Sc2PdAuGa4 (Amm2)

The starting structure is a calculated one from the Open Quantum Materials Database.

How was it computed?
Structure relaxed by r2SCAN in the program VASP. Relaxed separately: the machine-learned potential MACE-MPA-0.

Computing times, on virtual CPUs of a shared Intel Xeon server
Method | k-points | One run
r2SCAN (VASP) | 6×10×10 | not given
r2SCAN (GPAW) | 6×10×10 | 9.7 min on 8 CPUs
TM (VASP) | 6×10×10 | not given
MACE-MPA-0 | n/a | under 1 s on 1 CPU
PBEsol+DMFT (w2dynamics) | 8×8×6 | not given
One run is the wall time to compute the 8-atom cell from scratch, at fixed geometry with those k-points, plus any analysis of its bands, orbitals and charges, which differs between methods. DMFT's k-points and times are for primitive cells, which can have fewer atoms, and one run covers its bands and all the iterations of its loop.

The density of states is a broadened average over interpolated bands, and can be 20% or more from the value at the Fermi level itself.

Where are the atoms?
data_Sc2PdAuGa4
_symmetry_space_group_name_H-M 'Amm2'
_symmetry_Int_Tables_number 38
_cell_length_a 6.469
_cell_length_b 4.289
_cell_length_c 9.89
_cell_angle_alpha 90
_cell_angle_beta 90
_cell_angle_gamma 90
loop_
_atom_site_label
_atom_site_fract_x
_atom_site_fract_y
_atom_site_fract_z
Sc1 0 0 0.9976
Sc2 0.5 0 0.1661
Ga1 0.1971 0 0.7041
Ga2 0.2933 0 0.4556
Pd1 0 0 0.2831
Au1 0.5 0 0.8775

What does the calculation predict?
Method | Formation energy (eV/atom) | Volume per atom (Å³) | Bulk modulus (GPa) | Density of states at E_F (states/eV per atom)
r2SCAN | −0.730 | 17.15 | n/a | 0.25
MACE-MPA-0 | −0.675 | 17.60 | 102 | n/a

It has no band gap in r2SCAN. Dynamical mean-field theory (PBEsol+DMFT in w2dynamics; U = 5.1 eV and J = 0.7 eV on Pd d) describes the paramagnet at 600 K. Such results depend on U and J. The paramagnet is a Fermi liquid. It has a mass enhancement of 1.0 and no large unscreened d moment.

What is known of its stability?
At 0 K, MACE-MPA-0 finds no imaginary vibration in a supercell of 64 atoms.